Relaxed structures: PdAg3

Films of PdAg3 with (100) faces were cut to different thicknesses. Each has the bulk's composition, and bare surfaces. The in-plane lattice was held at the bulk's, and all atoms relaxed.

The (100) surface of PdAg3 (I4/mmm), 4.1 Å film, relaxed in PBE:
8
Lattice="8.0574 0 0 0 4.1208 0 0 0 15.0604" pbc="T T F"
Ag 0 2.06 6.337
Ag 2.166 0 6.483
Ag 5.892 0 6.483
Pd 4.029 2.06 6.837
Pd 0 0 8.223
Ag 1.863 2.06 8.577
Ag 6.194 2.06 8.577
Ag 4.029 0 8.724

The (100) surface of PdAg3 (I4/mmm), 6.2 Å film, relaxed in PBE:
12
Lattice="8.0574 0 0 0 4.1208 0 0 0 17.1208" pbc="T T F"
Ag 2.045 0 6.505
Ag 6.012 0 6.505
Ag 0 2.06 6.562
Pd 4.029 2.06 6.595
Pd 0 0 8.56
Ag 4.029 0 8.56
Ag 2.016 2.06 8.56
Ag 6.041 2.06 8.56
Pd 4.029 2.06 10.526
Ag 2.045 0 10.616
Ag 6.012 0 10.616
Ag 0 2.06 10.559

The (100) surface of PdAg3 (I4/mmm), 8.2 Å film, relaxed in PBE:
16
Lattice="8.0574 0 0 0 4.1208 0 0 0 19.1812" pbc="T T F"
Ag 2.068 0 6.491
Ag 5.99 0 6.491
Ag 0 2.06 6.527
Pd 4.029 2.06 6.625
Pd 0 0 8.493
Ag 4.029 0 8.598
Ag 2.017 2.06 8.559
Ag 6.041 2.06 8.559
Ag 2.012 0 10.623
Ag 6.045 0 10.623
Ag 0 2.06 10.584
Pd 4.029 2.06 10.688
Pd 0 0 12.556
Ag 4.029 0 12.654
Ag 1.961 2.06 12.69
Ag 6.097 2.06 12.69

The (100) surface of PdAg3 (I4/mmm), 10.3 Å film, relaxed in PBE:
20
Lattice="8.0574 0 0 0 4.1208 0 0 0 21.2416" pbc="T T F"
Ag 2.066 0 6.494
Ag 5.991 0 6.494
Ag 0 2.06 6.528
Pd 4.029 2.06 6.627
Pd 0 0 8.512
Ag 4.029 0 8.594
Ag 2.003 2.06 8.561
Ag 6.055 2.06 8.561
Ag 1.992 0 10.621
Ag 6.066 0 10.621
Ag 0 2.06 10.621
Pd 4.029 2.06 10.621
Ag 4.029 0 12.647
Pd 0 0 12.73
Ag 2.003 2.06 12.68
Ag 6.055 2.06 12.68
Pd 4.029 2.06 14.615
Ag 2.066 0 14.747
Ag 5.991 0 14.747
Ag 0 2.06 14.714
